Relaxed structures: InGaTe2

In InGaTe2, every Te atom was replaced by S or Se. Each began in the structure of InGaTe2, and the atoms and the lattice relaxed within its symmetry.

InGaTe2 (P-6m2), relaxed in PBE+D3 (GPAW):
{"group": "P-6m2", "cell": {"a": 4.23, "c": 17.368}, "sites": [["Ga", "2g", 0, 0, 0.4293], ["In", "2i", "2/3", "1/3", 0.0798], ["Te", "2g", 0, 0, 0.1625], ["Te", "2i", "2/3", "1/3", 0.36]]}

InGaTe2 (P-6m2), relaxed in vdW-DF-cx (SIESTA):
{"group": "P-6m2", "cell": {"a": 4.207, "c": 17.221}, "sites": [["Ga", "2g", 0, 0, 0.4287], ["In", "2i", "2/3", "1/3", 0.081], ["Te", "2g", 0, 0, 0.1671], ["Te", "2i", "2/3", "1/3", 0.3562]]}

InGaS2 (P-6m2), relaxed in PBE+D3 (GPAW):
{"group": "P-6m2", "cell": {"a": 3.757, "c": 15.961}, "sites": [["Ga", "2g", 0, 0, 0.4229], ["In", "2i", "2/3", "1/3", 0.0873], ["S", "2g", 0, 0, 0.1657], ["S", "2i", "2/3", "1/3", 0.3588]]}

InGaS2 (P-6m2), relaxed in vdW-DF-cx (SIESTA):
{"group": "P-6m2", "cell": {"a": 3.739, "c": 15.814}, "sites": [["Ga", "2g", 0, 0, 0.4222], ["In", "2i", "2/3", "1/3", 0.0883], ["S", "2g", 0, 0, 0.1705], ["S", "2i", "2/3", "1/3", 0.3554]]}

InGaSe2 (P-6m2), relaxed in PBE+D3 (GPAW):
{"group": "P-6m2", "cell": {"a": 3.925, "c": 16.508}, "sites": [["Ga", "2g", 0, 0, 0.4256], ["In", "2i", "2/3", "1/3", 0.0842], ["Se", "2g", 0, 0, 0.1654], ["Se", "2i", "2/3", "1/3", 0.3583]]}
